Crystal record: Be3HgO4 (Amm2)

Be3HgO4 was derived from Be3ZnO4 (Amm2; itself made from BeO by substitution) by replacing Zn by Cu, then replacing Cu by Hg.

How was it computed?
The geometry is from PBE (VASP, 520 eV cutoff) under symmetry constraints. Single-point runs followed with the hybrid HSEsol (our DFT code). Values from the machine-learned potential MACE-MPA-0 follow a separate relaxation.

Computing times, on virtual CPUs of a shared Intel Xeon (Granite Rapids) server
Method | k-points | One run
PBE (VASP) | 13×7×7 | not given
r2SCAN+rVV10 (our DFT code) | 13×7×7 | 45 s on 1 CPU
HSEsol (our DFT code) | 7×4×4 | 3.2 min on 1 CPU
MACE-MPA-0 | n/a | under 1 s on 1 CPU
One run is the wall time to compute the 8-atom cell from scratch, at fixed geometry with those k-points, plus any analysis of its bands, orbitals and charges, which differs between methods.

A machine-learned potential finds that this structure, once disturbed, distorts and gains at least 94 meV per atom. Spin-orbit coupling is left out of the properties listed below, though the crystal holds Hg.

Where are the atoms?
The crystal is orthorhombic (Amm2). Its primitive cell in extended XYZ format, in Å:
8
Lattice="2.8044 0 0 0 3.5507 4.0664 0 -3.5507 4.0664" pbc="T T T"
Be 0 -1.314 3.993
Be 1.402 0 6.561
Be 0 1.314 3.993
O 0 0 3.174
O 1.402 -2.141 3.799
O 1.402 2.141 3.799
O 0 0 5.748
Hg 1.402 0 1.464

Hg has 4 O at 2.21 to 2.23 Å.

What does the calculation predict?
Property | Method and value
Band gap (eV) | PBE gives 1.22, HSEsol gives 2.54
Formation energy (eV/atom) | PBE gives −1.844
Volume per atom (Å³) | PBE gives 10.12, MACE-MPA-0 gives 10.17
Harmonic-mean electron mass (m_e) | PBE gives 0.397
Harmonic-mean hole mass (m_e) | PBE gives 1.08

In PBE the gap is direct; the valence edge is mainly O p; the conduction edge is mainly O p and Hg s.

What is known of its stability?
At 0 K, MACE-MPA-0 finds it unstable, with imaginary vibration at the zone centre (down to 157i cm⁻¹).